Computed properties of Ga4SnSb2Te (I-42m)

The starting structure is a calculated one from the Alexandria database (agm004872573).

How was it computed?
Structure relaxed by r2SCAN in our DFT code. Relaxed separately: the hybrid HSE06 (VASP), PBEsol (our DFT code) and the hybrid PBEsol0+SOC (our DFT code).

Computing times, on virtual CPUs of a shared AMD EPYC server
Method | k-points | One run
r2SCAN (our DFT code) | 6×6×6 | 94 s on 1 CPU
PBEsol (our DFT code) | 6×6×6 | 63 s on 1 CPU
r2SCAN+rVV10 (VASP) | 6×6×6 | not given
LMBJ (VASP) | 6×6×6 | not given
PBEsol0+SOC (our DFT code) | 3×3×3 | 2.5 min on 8 CPUs
HSE06 (VASP) | 3×3×3 | not given
One run is the wall time to compute the 8-atom cell from scratch, at fixed geometry with those k-points, plus any analysis of its bands, orbitals and charges, which differs between methods. Semilocal runs correct the energies, forces and stresses of PBEsol0+SOC (our DFT code) and HSE06 (VASP) for a coarse k-mesh, and a single run's time leaves them out.

PBEsol0 is a global hybrid on PBEsol. The HSE06 k-mesh is coarse, which can put its gap about 0.05 eV off.

Where are the atoms?
Tetragonal, I-42m (No. 121), with a = 6.162 Å, c = 12.386 Å
Ga 8i (0.260, 0.260, 0.3734)
Sn 2a (0, 0, 0)
Sb 4d (0, 1/2, 1/4)
Te 2b (0, 0, 1/2)

What does the calculation predict?
Property | Method and value
Band gap (eV) | r2SCAN gives 0.36, HSE06 gives 0.66, PBEsol gives 0.00, PBEsol0+SOC gives 1.20
Formation energy (eV/atom) | r2SCAN gives −0.211, HSE06 gives −0.225, PBEsol gives −0.117
Volume per atom (Å³) | r2SCAN gives 29.39, HSE06 gives 29.50, PBEsol gives 29.06, PBEsol0+SOC gives 28.45
Harmonic-mean electron mass (m_e) | r2SCAN gives 0.022
Harmonic-mean hole mass (m_e) | r2SCAN gives 0.07

In r2SCAN the valence edge is mainly Sb p, Ga p and Sn p; the conduction edge is mainly Ga s and Sb s.

What is known of its stability?
At 0 K, r2SCAN finds no imaginary vibration at the zone centre.